Relaxed structures: HfC

One point defect at a time was put into strained HfC: C vacancy; Hf vacancy. The perfect cell has 32 atoms. Its lattice was held, and the atoms relaxed.

HfC (I4/mmm), under +0.5% of biaxial strain in the (001) plane, relaxed in PBEsol (VASP):
{"group": "I4/mmm", "cell": {"a": 3.272, "c": 4.596}, "sites": [["C", "2b", 0, 0, 0.5], ["Hf", "2a", 0, 0, 0]]}

A neutral C vacancy in HfC (I4/mmm), under +0.5% of biaxial strain in the (001) plane, 32-atom cell, relaxed in PBEsol (VASP):
{"group": "I4/mmm", "cell": {"a": 9.256, "c": 9.192}, "sites": [["C", "2a", 0, 0, 0], ["C", "4c", 0, 0.5, 0], ["C", "8h", 0.249, 0.249, 0.5], ["C", "16n", 0, 0.2489, 0.251], ["Hf", "4d", 0, 0.5, 0.25], ["Hf", "4e", 0, 0, 0.2421], ["Hf", "8f", 0.25, 0.25, 0.25], ["Hf", "8i", 0, 0.2499, 0], ["Hf", "8j", 0, 0.2587, 0.5]]}

A neutral Hf vacancy in HfC (I4/mmm), under +0.5% of biaxial strain in the (001) plane, 32-atom cell, relaxed in PBEsol (VASP):
{"group": "I4/mmm", "cell": {"a": 9.256, "c": 9.192}, "sites": [["C", "4d", 0, 0.5, 0.25], ["C", "4e", 0, 0, 0.2596], ["C", "8f", 0.25, 0.25, 0.25], ["C", "8i", 0, 0.2605, 0], ["C", "8j", 0, 0.2499, 0.5], ["Hf", "2b", 0, 0, 0.5], ["Hf", "4c", 0, 0.5, 0], ["Hf", "8h", 0.2482, 0.2482, 0], ["Hf", "16n", 0, 0.248, 0.248]]}
